Crystal record: La4SnS3 (I4/mmm)

La4SnS3 was derived from La4SnSe3 (I4/mmm) by replacing Se by S.

How was it computed?
We optimised the atoms and lattice with plane-wave r2SCAN in our DFT code, keeping the symmetry. For comparison we relaxed it with the hybrid HSE06 (our DFT code), PBEsol (our DFT code) and the machine-learned potential PET-OMat-S.

Computing times, on virtual CPUs of a shared AMD EPYC server
Method | k-points | One run
r2SCAN (our DFT code) | 9×9×9 | 1.7 min on 1 CPU
PBEsol (our DFT code) | 9×9×9 | 70 s on 1 CPU
r2SCAN+D3(BJ) (our DFT code) | 9×9×9 | 91 s on 2 CPUs
OFR2 (VASP) | 9×9×9 | not given
HSE06 (our DFT code) | 7×7×7 | 73 s on 8 CPUs
PET-OMat-S | n/a | under 1 s on 1 CPU
One run is the wall time to compute the 8-atom cell from scratch, at fixed geometry with those k-points, plus any analysis of its bands, orbitals and charges, which differs between methods.

The formation energy's elemental references include the S8 molecule. HSE06 tends to make a metal's bands too wide and its moments too large, so a GGA is often nearer to measurement. The density of states is a broadened average over interpolated bands, and can be 20% or more from the value at the Fermi level itself.

Where are the atoms?
The crystal is tetragonal (I4/mmm). Its primitive cell in fractional coordinates:
a, b, c = 7.455, 7.455, 7.455 Å; α, β, γ = 131.68°, 131.68°, 70.74°
S 0.5 0.5 0
S 0.75 0.25 0.5
S 0.25 0.75 0.5
Sn 0 0 0
La 0.5 0 0.5
La 0 0.5 0.5
La 0.2587 0.2587 0
La 0.7413 0.7413 0

What does the calculation predict?
Property | r2SCAN | HSE06 | PBEsol | PET-OMat-S
Formation energy (eV/atom) | −2.034 | −1.958 | −1.821 | −1.768
Volume per atom (Å³) | 28.30 | 27.93 | 26.97 | 28.15
Bulk modulus (GPa) | n/a | 70 | 73 | 66
Density of states within 0.4 eV of E_F (states/eV per atom) | 0.44 | 0.35 | 0.46 | n/a
Shear modulus (GPa) | n/a | 41 | 39 | 34
Debye temperature from elasticity (K) | n/a | 291 | 283 | 268

It has no band gap in r2SCAN. It has none in HSE06 either.

What is known of its stability?
At 0 K, r2SCAN finds no imaginary vibration at the zone centre.